Relaxed structures: MoPt5Cu4

The amount of Pd in MoPt5Cu4 was varied, by putting it in place of one Pt atom (site 2 of 3) in cells of 20 and 10 atoms. In each cell the atoms and the lattice relaxed.

MoPt5Cu4 (P4/mmm), relaxed in HISS:
{"group": "P4/mmm", "cell": {"a": 2.749, "c": 18.213}, "sites": [["Cu", "2g", 0, 0, 0.2065], ["Cu", "2g", 0, 0, 0.402], ["Mo", "1a", 0, 0, 0], ["Pt", "1d", 0.5, 0.5, 0.5], ["Pt", "2h", 0.5, 0.5, 0.1036], ["Pt", "2h", 0.5, 0.5, 0.3032]]}

Pd substituting for Pt (site 2 of 3) in MoPt5Cu4 (P4/mmm), 10% Pd, relaxed in r2SCAN:
20
Lattice="-2.7653 2.7653 0 -2.7653 -2.7653 0 2.7653 0 18.0218" pbc="T T T"
Mo -2.765 0 0.007
Mo 0 0 0.007
Pd -1.383 -1.383 1.943
Pt -1.383 1.383 1.902
Cu -2.765 0 3.739
Cu 0 0 3.739
Pt -1.383 -1.383 5.473
Pt -1.383 1.383 5.472
Cu -2.765 0 7.243
Cu 0 0 7.243
Pt -1.383 -1.383 9.006
Pt -1.383 1.383 9.008
Cu -2.765 0 10.77
Cu 0 0 10.77
Pt -1.383 -1.383 12.542
Pt -1.383 1.383 12.54
Cu -2.765 0 14.278
Cu 0 0 14.278
Pt -1.383 -1.383 16.119
Pt -1.383 1.383 16.115

Pd substituting for Pt (site 2 of 3) in MoPt5Cu4 (P4/mmm), 10% Pd, relaxed in PBEsol:
20
Lattice="-2.748 2.748 0 -2.748 -2.748 0 2.748 0 17.9558" pbc="T T T"
Mo -2.748 0 0.008
Mo 0 0 0.008
Pd -1.374 -1.374 1.927
Pt -1.374 1.374 1.896
Cu -2.748 0 3.722
Cu 0 0 3.722
Pt -1.374 -1.374 5.453
Pt -1.374 1.374 5.452
Cu -2.748 0 7.216
Cu 0 0 7.216
Pt -1.374 -1.374 8.973
Pt -1.374 1.374 8.975
Cu -2.748 0 10.732
Cu 0 0 10.732
Pt -1.374 -1.374 12.496
Pt -1.374 1.374 12.495
Cu -2.748 0 14.23
Cu 0 0 14.23
Pt -1.374 -1.374 16.064
Pt -1.374 1.374 16.059

Pd substituting for Pt (site 2 of 3) in MoPt5Cu4 (P4/mmm), 20% Pd, relaxed in r2SCAN:
10
Lattice="2.7617 0 0 0 2.7617 0 0 0 18.0511" pbc="T T T"
Mo 0 0 0.009
Pd 1.381 1.381 1.939
Cu 0 0 3.741
Pt 1.381 1.381 5.474
Cu 0 0 7.25
Pt 1.381 1.381 9.018
Cu 0 0 10.786
Pt 1.381 1.381 12.561
Cu 0 0 14.305
Pt 1.381 1.381 16.146

Pd substituting for Pt (site 2 of 3) in MoPt5Cu4 (P4/mmm), 20% Pd, relaxed in PBEsol:
10
Lattice="2.747 0 0 0 2.747 0 0 0 17.9422" pbc="T T T"
Mo 0 0 0.013
Pd 1.373 1.373 1.922
Cu 0 0 3.713
Pt 1.373 1.373 5.441
Cu 0 0 7.205
Pt 1.373 1.373 8.963
Cu 0 0 10.721
Pt 1.373 1.373 12.485
Cu 0 0 14.222
Pt 1.373 1.373 16.053

Pd substituting for Pt (site 2 of 3) in MoPt5Cu4 (P4/mmm), 20% Pd, relaxed in HISS:
10
Lattice="2.7589 0 0 0 2.7589 0 0 0 18.06" pbc="T T T"
Mo 0 0 0.002
Pd 1.379 1.379 1.899
Cu 0 0 3.726
Pt 1.379 1.379 5.47
Cu 0 0 7.253
Pt 1.379 1.379 9.025
Cu 0 0 10.795
Pt 1.379 1.379 12.579
Cu 0 0 14.331
Pt 1.379 1.379 16.19

Pd substituting for Pt (site 2 of 3) in MoPt5Cu4 (P4/mmm), 20% Pd, relaxed in HSE06:
10
Lattice="2.7644 0 0 0 2.7644 0 0 0 18.1004" pbc="T T T"
Mo 0 0 0.006
Pd 1.382 1.382 1.904
Cu 0 0 3.734
Pt 1.382 1.382 5.482
Cu 0 0 7.268
Pt 1.382 1.382 9.044
Cu 0 0 10.819
Pt 1.382 1.382 12.606
Cu 0 0 14.363
Pt 1.382 1.382 16.226
